Relaxed structures: Ga2TeS

In Ga2TeS, every Ga atom was replaced by Al, Y or Bi. Each began in the structure of Ga2TeS, and the atoms and the lattice relaxed within its symmetry.

Ga2TeS (R3m), relaxed in PBEsol (our DFT code):
{"group": "R3m", "cell": {"a": 3.816, "c": 20.166}, "sites": [["Ga", "3a", 0, 0, 0.0056], ["Ga", "3a", 0, 0, 0.1889], ["S", "3a", 0, 0, 0.6065], ["Te", "3a", 0, 0, 0.4279]]}

Ga2TeS (R3m), relaxed in OFR2 (VASP):
{"group": "R3m", "cell": {"a": 3.829, "c": 20.238}, "sites": [["Ga", "3a", 0, 0, 0.0052], ["Ga", "3a", 0, 0, 0.1865], ["S", "3a", 0, 0, 0.6089], ["Te", "3a", 0, 0, 0.4282]]}

Ga2TeS (R3m), relaxed in HSE06 (our DFT code):
{"group": "R3m", "cell": {"a": 3.862, "c": 20.554}, "sites": [["Ga", "3a", 0, 0, 0.8153], ["Ga", "3a", 0, 0, 0.9949], ["S", "3a", 0, 0, 0.3875], ["Te", "3a", 0, 0, 0.5735]]}

Ga2TeS (R3m), relaxed in LDA (CP2K):
{"group": "R3m", "cell": {"a": 3.797, "c": 20.06}, "sites": [["Ga", "3a", 0, 0, 0.0052], ["Ga", "3a", 0, 0, 0.189], ["S", "3a", 0, 0, 0.6065], ["Te", "3a", 0, 0, 0.4281]]}

Al2TeS (R3m), unstable to distortion according to a learned potential, relaxed in OFR2 (VASP):
{"group": "R3m", "cell": {"a": 3.779, "c": 21.278}, "sites": [["Al", "3a", 0, 0, 0.8214], ["Al", "3a", 0, 0, 0.9951], ["S", "3a", 0, 0, 0.3805], ["Te", "3a", 0, 0, 0.5741]]}

Al2TeS (R3m), unstable to distortion according to a learned potential, relaxed in LDA (CP2K):
{"group": "R3m", "cell": {"a": 3.749, "c": 20.208}, "sites": [["Al", "3a", 0, 0, 0.0052], ["Al", "3a", 0, 0, 0.1866], ["S", "3a", 0, 0, 0.61], ["Te", "3a", 0, 0, 0.4269]]}

Y2TeS (R3m), relaxed in OFR2 (VASP):
{"group": "R3m", "cell": {"a": 3.983, "c": 21.161}, "sites": [["S", "3a", 0, 0, 0.399], ["Te", "3a", 0, 0, 0.569], ["Y", "3a", 0, 0, 0.8043], ["Y", "3a", 0, 0, 0.9989]]}

Bi2TeS (R3m), unstable to distortion according to a learned potential, relaxed in r2SCAN (our DFT code):
{"group": "R3m", "cell": {"a": 4.001, "c": 24.939}, "sites": [["Bi", "3a", 0, 0, 0.8113], ["Bi", "3a", 0, 0, 0.9918], ["S", "3a", 0, 0, 0.3968], ["Te", "3a", 0, 0, 0.5713]]}

Bi2TeS (R3m), unstable to distortion according to a learned potential, relaxed in OFR2 (VASP):
{"group": "R3m", "cell": {"a": 3.943, "c": 24.82}, "sites": [["Bi", "3a", 0, 0, 0.0084], ["Bi", "3a", 0, 0, 0.1888], ["S", "3a", 0, 0, 0.6022], ["Te", "3a", 0, 0, 0.4294]]}

Bi2TeS (R3m), unstable to distortion according to a learned potential, relaxed in HSE06 (our DFT code):
{"group": "R3m", "cell": {"a": 3.956, "c": 24.963}, "sites": [["Bi", "3a", 0, 0, 0.0085], ["Bi", "3a", 0, 0, 0.1894], ["S", "3a", 0, 0, 0.6028], ["Te", "3a", 0, 0, 0.4281]]}

Bi2TeS (R3m), unstable to distortion according to a learned potential, relaxed in LDA (CP2K):
{"group": "R3m", "cell": {"a": 3.946, "c": 24.581}, "sites": [["Bi", "3a", 0, 0, 0.0082], ["Bi", "3a", 0, 0, 0.1896], ["S", "3a", 0, 0, 0.6016], ["Te", "3a", 0, 0, 0.4293]]}

Al2TeS (R3m), held on the lattice of Ga2TeS, relaxed in PBEsol (our DFT code):
{"group": "R3m", "cell": {"a": 3.817, "c": 20.164}, "sites": [["Al", "3a", 0, 0, 0.8131], ["Al", "3a", 0, 0, 0.9953], ["S", "3a", 0, 0, 0.3895], ["Te", "3a", 0, 0, 0.5733]]}

Al2TeS (R3m), held on the lattice of Ga2TeS, relaxed in r2SCAN (our DFT code):
{"group": "R3m", "cell": {"a": 3.867, "c": 20.481}, "sites": [["Al", "3a", 0, 0, 0.0035], ["Al", "3a", 0, 0, 0.1812], ["S", "3a", 0, 0, 0.6169], ["Te", "3a", 0, 0, 0.4271]]}

Al2TeS (R3m), held on the lattice of Ga2TeS, relaxed in OFR2 (VASP):
{"group": "R3m", "cell": {"a": 3.829, "c": 20.243}, "sites": [["Al", "3a", 0, 0, 0.0042], ["Al", "3a", 0, 0, 0.1843], ["S", "3a", 0, 0, 0.6135], ["Te", "3a", 0, 0, 0.4268]]}

Al2TeS (R3m), held on the lattice of Ga2TeS, relaxed in HSE06 (our DFT code):
{"group": "R3m", "cell": {"a": 3.863, "c": 20.56}, "sites": [["Al", "3a", 0, 0, 0.8187], ["Al", "3a", 0, 0, 0.9957], ["S", "3a", 0, 0, 0.3818], ["Te", "3a", 0, 0, 0.5749]]}

Al2TeS (R3m), held on the lattice of Ga2TeS, relaxed in LDA (CP2K):
{"group": "R3m", "cell": {"a": 3.796, "c": 20.057}, "sites": [["Al", "3a", 0, 0, 0.0047], ["Al", "3a", 0, 0, 0.1865], ["S", "3a", 0, 0, 0.6107], ["Te", "3a", 0, 0, 0.4269]]}
